Relaxed structures: CaLa2InO

One point defect at a time was put into CaLa2InO: O vacancy; Ca-on-La antisite; In-on-La antisite. The perfect cell has 30 atoms. Its lattice was held, and the atoms relaxed.

CaLa2InO (P4/mmm), relaxed in r2SCAN:
{"group": "P4/mmm", "cell": {"a": 5.088, "c": 4.893}, "sites": [["Ca", "1a", 0, 0, 0], ["In", "1c", 0.5, 0.5, 0], ["La", "2e", 0, 0.5, 0.5], ["O", "1b", 0, 0, 0.5]]}

CaLa2InO (P4/mmm), relaxed in PBEsol:
{"group": "P4/mmm", "cell": {"a": 5.013, "c": 4.847}, "sites": [["Ca", "1a", 0, 0, 0], ["In", "1c", 0.5, 0.5, 0], ["La", "2e", 0, 0.5, 0.5], ["O", "1b", 0, 0, 0.5]]}

CaLa2InO (P4/mmm), relaxed in r2SCAN+D3(BJ):
{"group": "P4/mmm", "cell": {"a": 5.061, "c": 4.867}, "sites": [["Ca", "1a", 0, 0, 0], ["In", "1c", 0.5, 0.5, 0], ["La", "2e", 0, 0.5, 0.5], ["O", "1b", 0, 0, 0.5]]}

A neutral O vacancy in CaLa2InO (P4/mmm), 30-atom cell, relaxed in r2SCAN:
{"group": "C2/m", "cell": {"a": 14.118, "b": 10.177, "c": 11.03, "beta": 106.4}, "sites": [["Ca", "4i", 0.0855, 0.5, 0.3359], ["Ca", "4i", 0.0888, 0, 0.3259], ["Ca", "4i", 0.2492, 0, 0.9973], ["In", "4f", 0.25, 0.25, 0.5], ["In", "8j", 0.0829, 0.2507, 0.8346], ["La", "2a", 0, 0, 0], ["La", "2b", 0, 0.5, 0], ["La", "4h", 0, 0.2464, 0.5], ["La", "4i", 0.1633, 0.5, 0.6678], ["La", "4i", 0.1634, 0, 0.6635], ["La", "8j", 0.1692, 0.2516, 0.1668], ["O", "2d", 0, 0.5, 0.5], ["O", "4i", 0.1647, 0.5, 0.1652], ["O", "4i", 0.1688, 0, 0.1621]]}

A neutral O vacancy in CaLa2InO (P4/mmm), 30-atom cell, relaxed in PBEsol:
{"group": "C2/m", "cell": {"a": 13.946, "b": 10.027, "c": 10.913, "beta": 106.69}, "sites": [["Ca", "4i", 0.0843, 0.5, 0.3344], ["Ca", "4i", 0.0869, 0, 0.3277], ["Ca", "4i", 0.2495, 0, 0.9982], ["In", "4f", 0.25, 0.25, 0.5], ["In", "8j", 0.0832, 0.2504, 0.834], ["La", "2a", 0, 0, 0], ["La", "2b", 0, 0.5, 0], ["La", "4h", 0, 0.2501, 0.5], ["La", "4i", 0.1651, 0.5, 0.6677], ["La", "4i", 0.1664, 0, 0.6666], ["La", "8j", 0.1682, 0.2508, 0.1666], ["O", "2d", 0, 0.5, 0.5], ["O", "4i", 0.165, 0.5, 0.1656], ["O", "4i", 0.1679, 0, 0.1631]]}

A neutral O vacancy in CaLa2InO (P4/mmm), 30-atom cell, relaxed in r2SCAN+D3(BJ):
{"group": "C2/m", "cell": {"a": 14.043, "b": 10.121, "c": 10.971, "beta": 106.42}, "sites": [["Ca", "4i", 0.086, 0.5, 0.3366], ["Ca", "4i", 0.0892, 0, 0.3258], ["Ca", "4i", 0.249, 0, 0.9968], ["In", "4f", 0.25, 0.25, 0.5], ["In", "8j", 0.0826, 0.2507, 0.8345], ["La", "2a", 0, 0, 0], ["La", "2b", 0, 0.5, 0], ["La", "4h", 0, 0.2447, 0.5], ["La", "4i", 0.162, 0, 0.6623], ["La", "4i", 0.1628, 0.5, 0.668], ["La", "8j", 0.1694, 0.2517, 0.167], ["O", "2d", 0, 0.5, 0.5], ["O", "4i", 0.1651, 0.5, 0.1657], ["O", "4i", 0.1691, 0, 0.162]]}

A neutral Ca-on-La antisite in CaLa2InO (P4/mmm), 30-atom cell, relaxed in r2SCAN:
{"group": "C2/m", "cell": {"a": 14.118, "b": 10.177, "c": 11.03, "beta": 106.4}, "sites": [["Ca", "2d", 0, 0.5, 0.5], ["Ca", "4e", 0.25, 0.25, 0], ["Ca", "8j", 0.0832, 0.2566, 0.3352], ["In", "4i", 0.0833, 0, 0.8325], ["In", "4i", 0.0839, 0.5, 0.8338], ["In", "4i", 0.2489, 0, 0.4998], ["La", "2c", 0, 0, 0.5], ["La", "4g", 0, 0.2495, 0], ["La", "4i", 0.1654, 0, 0.1683], ["La", "4i", 0.1671, 0.5, 0.165], ["La", "8j", 0.1659, 0.2509, 0.666], ["O", "4h", 0, 0.2595, 0.5], ["O", "8j", 0.1669, 0.2503, 0.1672]]}

A neutral Ca-on-La antisite in CaLa2InO (P4/mmm), 30-atom cell, relaxed in PBEsol:
{"group": "C2/m", "cell": {"a": 13.946, "b": 10.027, "c": 10.913, "beta": 106.69}, "sites": [["Ca", "2d", 0, 0.5, 0.5], ["Ca", "4e", 0.25, 0.25, 0], ["Ca", "8j", 0.0831, 0.256, 0.335], ["In", "4i", 0.0833, 0, 0.8326], ["In", "4i", 0.0842, 0.5, 0.8341], ["In", "4i", 0.2486, 0, 0.4995], ["La", "2c", 0, 0, 0.5], ["La", "4g", 0, 0.2493, 0], ["La", "4i", 0.1655, 0, 0.168], ["La", "4i", 0.1669, 0.5, 0.1652], ["La", "8j", 0.1661, 0.2504, 0.6662], ["O", "4h", 0, 0.2586, 0.5], ["O", "8j", 0.1667, 0.2503, 0.1672]]}

A neutral Ca-on-La antisite in CaLa2InO (P4/mmm), 30-atom cell, relaxed in r2SCAN+D3(BJ):
{"group": "C2/m", "cell": {"a": 14.043, "b": 10.121, "c": 10.971, "beta": 106.42}, "sites": [["Ca", "2d", 0, 0.5, 0.5], ["Ca", "4e", 0.25, 0.25, 0], ["Ca", "8j", 0.0832, 0.2566, 0.3352], ["In", "4i", 0.0833, 0, 0.8325], ["In", "4i", 0.0839, 0.5, 0.8335], ["In", "4i", 0.249, 0, 0.4998], ["La", "2c", 0, 0, 0.5], ["La", "4g", 0, 0.2495, 0], ["La", "4i", 0.1654, 0, 0.1683], ["La", "4i", 0.1671, 0.5, 0.165], ["La", "8j", 0.1658, 0.2509, 0.666], ["O", "4h", 0, 0.2597, 0.5], ["O", "8j", 0.1669, 0.2502, 0.1672]]}

A neutral In-on-La antisite in CaLa2InO (P4/mmm), 30-atom cell, relaxed in r2SCAN:
{"group": "C2/m", "cell": {"a": 14.118, "b": 10.177, "c": 11.03, "beta": 106.4}, "sites": [["Ca", "4e", 0.25, 0.25, 0], ["Ca", "8j", 0.0817, 0.2648, 0.3359], ["In", "2d", 0, 0.5, 0.5], ["In", "4i", 0.085, 0, 0.8315], ["In", "4i", 0.087, 0.5, 0.8413], ["In", "4i", 0.2439, 0, 0.499], ["La", "2c", 0, 0, 0.5], ["La", "4g", 0, 0.2516, 0], ["La", "4i", 0.1583, 0, 0.1638], ["La", "4i", 0.1717, 0.5, 0.1668], ["La", "8j", 0.1657, 0.2608, 0.6641], ["O", "4h", 0, 0.2373, 0.5], ["O", "8j", 0.1677, 0.2494, 0.1692]]}

A neutral In-on-La antisite in CaLa2InO (P4/mmm), 30-atom cell, relaxed in PBEsol:
{"group": "C2/m", "cell": {"a": 13.946, "b": 10.027, "c": 10.913, "beta": 106.69}, "sites": [["Ca", "4e", 0.25, 0.25, 0], ["Ca", "8j", 0.0819, 0.2643, 0.3358], ["In", "2d", 0, 0.5, 0.5], ["In", "4i", 0.0848, 0, 0.8315], ["In", "4i", 0.0866, 0.5, 0.8399], ["In", "4i", 0.2443, 0, 0.4994], ["La", "2c", 0, 0, 0.5], ["La", "4g", 0, 0.2507, 0], ["La", "4i", 0.1594, 0, 0.1641], ["La", "4i", 0.171, 0.5, 0.1657], ["La", "8j", 0.1659, 0.2584, 0.6647], ["O", "4h", 0, 0.2387, 0.5], ["O", "8j", 0.1673, 0.2495, 0.1688]]}

A neutral In-on-La antisite in CaLa2InO (P4/mmm), 30-atom cell, relaxed in r2SCAN+D3(BJ):
{"group": "C2/m", "cell": {"a": 14.043, "b": 10.121, "c": 10.971, "beta": 106.42}, "sites": [["Ca", "4e", 0.25, 0.25, 0], ["Ca", "8j", 0.0818, 0.2649, 0.3359], ["In", "2d", 0, 0.5, 0.5], ["In", "4i", 0.0849, 0, 0.8312], ["In", "4i", 0.0867, 0.5, 0.8408], ["In", "4i", 0.244, 0, 0.4992], ["La", "2c", 0, 0, 0.5], ["La", "4g", 0, 0.2513, 0], ["La", "4i", 0.1583, 0, 0.1637], ["La", "4i", 0.1716, 0.5, 0.1666], ["La", "8j", 0.1656, 0.2608, 0.6642], ["O", "4h", 0, 0.2382, 0.5], ["O", "8j", 0.1677, 0.2495, 0.1692]]}
